Crystal record: HfRuCoZn (F-43m)

HfRuCoZn was modelled from HfRuCoAl (F-43m) by replacing Al by Zn.

Our DFT code relaxed the cell in PBEsol, with our DFT code's soft PAW datasets, plane waves to 420 eV, Gaussian smearing of 0.1 eV. A copy was also relaxed with the hybrid HSE06 (our DFT code).

Computing times, on virtual CPUs of a shared AMD EPYC server
Method | k-points | One run
PBEsol (our DFT code) | 10×10×10 | 21 s on 1 CPU
r2SCAN (our DFT code) | 10×10×10 | 30 s on 1 CPU
OFR2 (VASP) | 10×10×10 | not given
HSEsol (our DFT code) | 8×8×8 | 28 s on 4 CPUs
HSE06 (our DFT code) | 8×8×8 | 36 s on 4 CPUs
One run is the wall time to compute the 4-atom cell from scratch, at fixed geometry with those k-points, plus any analysis of its bands, orbitals and charges, which differs between methods.

The properties listed below are for a state with no moment on Co. The plasma energy is the unscreened one, from the bands' slopes on the Fermi surface, which was sampled on a fine grid of its own, and not on the k-mesh. It is not the plasmon's energy, which is shifted by transitions between bands. Among metals that have been measured, Drude fits to optical data mostly come within 10% of such values for simple and noble metals. They are up to about 40% lower for transition metals and their compounds, and lower still for strongly correlated ones. Spin-orbit coupling can matter with Hf: in tests on metals with 5d elements, it lowered the plasma energy by 5% typically and 17% at most. The resistivity is only the part that phonons cause in a perfect, ordered crystal, by the Boltzmann equation with harmonic phonons and no thermal expansion. ABINIT's is scaled to our DFT code's PBEsol plasma energy. In tests, half of 74 compounds measured 1.1 to 2 times r2SCAN's value, or 1.2 to 2.1 times PBEsol's, in part from their defects. A quarter measured more, carbides often several times as much, and a few about a third less than was computed. Spin-orbit coupling is left out, and can matter with Hf: in tests with Ta, W, Re, Ir and Pt, leaving it out put the resistivity 4 to 36% low. HSE06 tends to make a metal's bands too wide and its moments too large, so a GGA is often nearer to measurement.

data_HfRuCoZn
_symmetry_space_group_name_H-M 'F-43m'
_symmetry_Int_Tables_number 216
_cell_length_a 6.076
_cell_length_b 6.076
_cell_length_c 6.076
_cell_angle_alpha 90
_cell_angle_beta 90
_cell_angle_gamma 90
loop_
_atom_site_label
_atom_site_fract_x
_atom_site_fract_y
_atom_site_fract_z
Zn1 0 0 0.5
Co1 0.25 0.25 0.25
Ru1 0.25 0.25 0.75
Hf1 0 0 0

Method | Formation energy (eV/atom) | Volume per atom (Å³) | Resistivity from phonons at 300 K (mean over directions), in μΩ cm | Drude plasma energy (mean over directions), in eV
PBEsol | −0.293 | 14.02 | 25.8 | 4.27
HSE06 | −0.257 | 14.34 | n/a | n/a

It has no band gap in PBEsol, and the states at the Fermi level are mainly Co d and Ru d. It has none in HSEsol or HSE06 either.

At 0 K, PBEsol finds no imaginary vibration in a supercell of 256 atoms.